Relaxed structures: TaNi

In TaNi, one Ta atom in 16 was replaced by V or Mo. All runs used one cell of 32 atoms, in which the atoms and the lattice relaxed.

V substituting for Ta in TaNi (P4/nmm), 1 in 16, relaxed in r2SCAN:
{"group": "I4mm", "cell": {"a": 8.855, "c": 11.517}, "sites": [["Ni", "2a", 0, 0, 0.0672], ["Ni", "2a", 0, 0, 0.5685], ["Ni", "4b", 0, 0.5, 0.0678], ["Ni", "8c", 0.2494, 0.2494, 0.0666], ["Ni", "8d", 0, 0.2409, 0.6854], ["Ni", "8d", 0, 0.2494, 0.1821], ["Ta", "2a", 0, 0, 0.2961], ["Ta", "4b", 0, 0.5, 0.294], ["Ta", "8c", 0.25, 0.25, 0.7943], ["Ta", "8d", 0, 0.2474, 0.9524], ["Ta", "8d", 0, 0.2506, 0.4556], ["V", "2a", 0, 0, 0.7987]]}

V substituting for Ta in TaNi (P4/nmm), 1 in 16, relaxed in PBEsol:
{"group": "I4mm", "cell": {"a": 8.82, "c": 11.461}, "sites": [["Ni", "2a", 0, 0, 0.0673], ["Ni", "2a", 0, 0, 0.5691], ["Ni", "4b", 0, 0.5, 0.0679], ["Ni", "8c", 0.2495, 0.2495, 0.0668], ["Ni", "8d", 0, 0.2414, 0.6852], ["Ni", "8d", 0, 0.2493, 0.1819], ["Ta", "2a", 0, 0, 0.2963], ["Ta", "4b", 0, 0.5, 0.2942], ["Ta", "8c", 0.25, 0.25, 0.7946], ["Ta", "8d", 0, 0.2474, 0.9521], ["Ta", "8d", 0, 0.2505, 0.4554], ["V", "2a", 0, 0, 0.7986]]}

V substituting for Ta in TaNi (P4/nmm), 1 in 16, relaxed in HSE06:
{"group": "I4mm", "cell": {"a": 8.852, "c": 11.509}, "sites": [["Ni", "2a", 0, 0, 0.0671], ["Ni", "2a", 0, 0, 0.5676], ["Ni", "4b", 0, 0.5, 0.0677], ["Ni", "8c", 0.2493, 0.2493, 0.0664], ["Ni", "8d", 0, 0.2406, 0.6858], ["Ni", "8d", 0, 0.2495, 0.1823], ["Ta", "2a", 0, 0, 0.2956], ["Ta", "4b", 0, 0.5, 0.2937], ["Ta", "8c", 0.25, 0.25, 0.7937], ["Ta", "8d", 0, 0.2472, 0.9527], ["Ta", "8d", 0, 0.2506, 0.4559], ["V", "2a", 0, 0, 0.7998]]}

Mo substituting for Ta in TaNi (P4/nmm), 1 in 16, relaxed in r2SCAN:
{"group": "I4mm", "cell": {"a": 8.882, "c": 11.507}, "sites": [["Mo", "2a", 0, 0, 0.802], ["Ni", "2a", 0, 0, 0.0667], ["Ni", "2a", 0, 0, 0.5702], ["Ni", "4b", 0, 0.5, 0.0677], ["Ni", "8c", 0.2492, 0.2492, 0.0663], ["Ni", "8d", 0, 0.245, 0.6843], ["Ni", "8d", 0, 0.2492, 0.1819], ["Ta", "2a", 0, 0, 0.2952], ["Ta", "4b", 0, 0.5, 0.2943], ["Ta", "8c", 0.2484, 0.2484, 0.2938], ["Ta", "8d", 0, 0.2494, 0.9535], ["Ta", "8d", 0, 0.2499, 0.4557]]}

Mo substituting for Ta in TaNi (P4/nmm), 1 in 16, relaxed in PBEsol:
{"group": "I4mm", "cell": {"a": 8.847, "c": 11.45}, "sites": [["Mo", "2a", 0, 0, 0.8016], ["Ni", "2a", 0, 0, 0.0666], ["Ni", "2a", 0, 0, 0.5707], ["Ni", "4b", 0, 0.5, 0.0678], ["Ni", "8c", 0.2492, 0.2492, 0.0665], ["Ni", "8d", 0, 0.2453, 0.6842], ["Ni", "8d", 0, 0.249, 0.1817], ["Ta", "2a", 0, 0, 0.2954], ["Ta", "4b", 0, 0.5, 0.2945], ["Ta", "8c", 0.2485, 0.2485, 0.2941], ["Ta", "8d", 0, 0.2494, 0.9532], ["Ta", "8d", 0, 0.2498, 0.4555]]}

Mo substituting for Ta in TaNi (P4/nmm), 1 in 16, relaxed in HSE06:
{"group": "I4mm", "cell": {"a": 8.883, "c": 11.487}, "sites": [["Mo", "2a", 0, 0, 0.8032], ["Ni", "2a", 0, 0, 0.0665], ["Ni", "2a", 0, 0, 0.5697], ["Ni", "4b", 0, 0.5, 0.0675], ["Ni", "8c", 0.2491, 0.2491, 0.066], ["Ni", "8d", 0, 0.2449, 0.6846], ["Ni", "8d", 0, 0.249, 0.182], ["Ta", "2a", 0, 0, 0.2949], ["Ta", "4b", 0, 0.5, 0.2938], ["Ta", "8c", 0.2483, 0.2483, 0.2932], ["Ta", "8d", 0, 0.2493, 0.9539], ["Ta", "8d", 0, 0.2499, 0.4561]]}
